Relaxed structures: Pb3Zr2TiO9

In Pb3Zr2TiO9, every Ti atom was replaced by Sn or Hf. Each began in the structure of Pb3Zr2TiO9, and the atoms and the lattice relaxed within its symmetry.

Pb3Zr2TiO9 (Amm2), unstable to distortion according to a learned potential, relaxed in PBE (VASP):
{"group": "Amm2", "cell": {"a": 4.103, "b": 5.826, "c": 17.941}, "sites": [["O", "2a", 0, 0, 0.1845], ["O", "2a", 0, 0, 0.5137], ["O", "2a", 0, 0, 0.8578], ["O", "4e", 0.5, 0.2347, 0.5937], ["O", "4e", 0.5, 0.2368, 0.2657], ["O", "4e", 0.5, 0.2494, 0.4355], ["Pb", "2a", 0, 0, 0.3203], ["Pb", "2a", 0, 0, 0.6443], ["Pb", "2a", 0, 0, 0.9917], ["Ti", "2b", 0.5, 0, 0.4999], ["Zr", "2b", 0.5, 0, 0.1674], ["Zr", "2b", 0.5, 0, 0.8376]]}

Pb3Zr2SnO9 (Amm2), held on the lattice of Pb3Zr2TiO9, relaxed in PBE (VASP):
{"group": "Amm2", "cell": {"a": 4.103, "b": 5.826, "c": 17.941}, "sites": [["O", "2a", 0, 0, 0.1849], ["O", "2a", 0, 0, 0.5198], ["O", "2a", 0, 0, 0.8515], ["O", "4e", 0.5, 0.2346, 0.5959], ["O", "4e", 0.5, 0.2368, 0.2632], ["O", "4e", 0.5, 0.2376, 0.9311], ["Pb", "2a", 0, 0, 0.3206], ["Pb", "2a", 0, 0, 0.6527], ["Pb", "2a", 0, 0, 0.9858], ["Sn", "2b", 0.5, 0, 0.505], ["Zr", "2b", 0.5, 0, 0.1694], ["Zr", "2b", 0.5, 0, 0.8369]]}
